Co2SbAsO6 (Cmcm)

The starting structure is that of Cd2BiAsO6 (Cmc21), with Cd replaced by Co, and Bi replaced by Sb.

VASP relaxed the atoms and the lattice in PBE+U, with PBE PAW potentials (O, Co, As, Sb), a 520 eV cutoff, Gaussian smearing of 0.05 eV, U = 3.32 eV on Co d and 4×4×4 k-points along the computed cell's own vectors. r2SCAN was run once at that geometry, with no U, from the same starting spins. The spins are collinear and spin–orbit coupling is left out, so no moment has an orbital part. An atom's moment is the part within a sphere round it, so the atoms' moments needn't add up to the cell's. In a test, such moments on V to Ni lay typically 0.2 to 0.4 μB from measured ordered moments. In a test, a search of spin orders like the one below ended with antiparallel spins for three in four known antiferromagnets, and with parallel ones for seven in eight ferromagnets.

Computing times, on virtual CPUs of a shared Intel Xeon server
Method | k-points | Work | Runs | Total CPU time
PBE+U (VASP) | 4×4×4 | 1 cell of 20 atoms, relaxed | 12 | 5.2 h
r2SCAN (VASP) | 4×4×4 | 1 cell of 20 atoms, fixed geometry | 1 | 58 min
A total includes any relaxation, mostly from another method's geometry, and further runs for band edges, spin states, other properties or references, whose cells and meshes can differ.

The atoms moved far, or the cell changed much in shape, as it relaxed. So its bonds may not be those of the starting structure. The PBE+U formation energy is against the pure elements, each relaxed by the same method but with no U on Co. It includes the fitted corrections of Wang et al. (2021) that the Materials Project uses: −0.687 eV for each O and −1.638 eV for each Co. In a test on known compounds, such values lay typically 0.05 eV per atom from measured enthalpies, and over 0.18 in one case of ten. It doesn't show whether the crystal is stable against other compounds.

Property | Method and value
Net spin moment of the 20-atom cell | PBE+U gives 0.00 μB, r2SCAN gives 0.00 μB
Formation energy | PBE+U gives −1.570 eV/atom
Volume | PBE+U gives 13.54 Å³ per atom

In PBE+U the state given has antiparallel spins that cancel, and a gap at the computed k-points. Its spins started with sizes of 4 μB on Co. The crystal was first relaxed from a start with parallel spins, and two other patterns of signs were then tried at that geometry. The lower lay 14 meV per atom of Co below the first state, so it was relaxed in its turn and is the one given. The first had parallel spins, with a net moment of 12.00 μB for this cell. An order that wasn't tried may lie lower. The relaxation kept the symmetry of the atoms and their starting spins. Any distortions of under 0.02 Å were then averaged out. The crystal started in the space group Cmc21 and ended in Cmcm. That change may belong to this one state at 0 K, and need not be seen in a sample.

The crystal is orthorhombic (Cmcm). Its 20-atom cell in extended XYZ format, in Å:
20
Lattice="4.0066 -6.2752 0 4.0066 6.2752 0 0 0 5.386" pbc="T T T"
O 1.288 0 2.094
O 2.553 -3.399 3.441
O 1.288 0 4.787
O 6.725 0 2.094
O 6.725 0 4.787
O 4.007 1.475 2.142
O 4.007 -1.475 2.047
O 5.46 3.399 0.748
O 2.553 3.399 0.748
O 4.007 -1.475 4.835
O 4.007 1.475 4.74
O 5.46 -3.399 3.441
Co 2.439 1.179 3.441
Co 5.574 1.179 3.441
Co 5.574 -1.179 0.748
Co 2.439 -1.179 0.748
As 4.007 -2.52 3.441
As 4.007 2.52 0.748
Sb 4.007 5.221 3.441
Sb 4.007 -5.221 0.748

Spin moments in μB, in the same order of atoms:
PBE+U: 0.00 −0.04 0.00 0.00 0.00 0.00 0.00 −0.04 0.04 0.00 0.00 0.04 2.72 −2.72 2.72 −2.72 0.00 0.00 0.00 0.00
r2SCAN: 0.00 −0.05 0.00 0.00 0.00 0.00 0.00 −0.05 0.05 0.00 0.00 0.05 2.68 −2.68 2.68 −2.68 0.00 0.00 0.00 0.00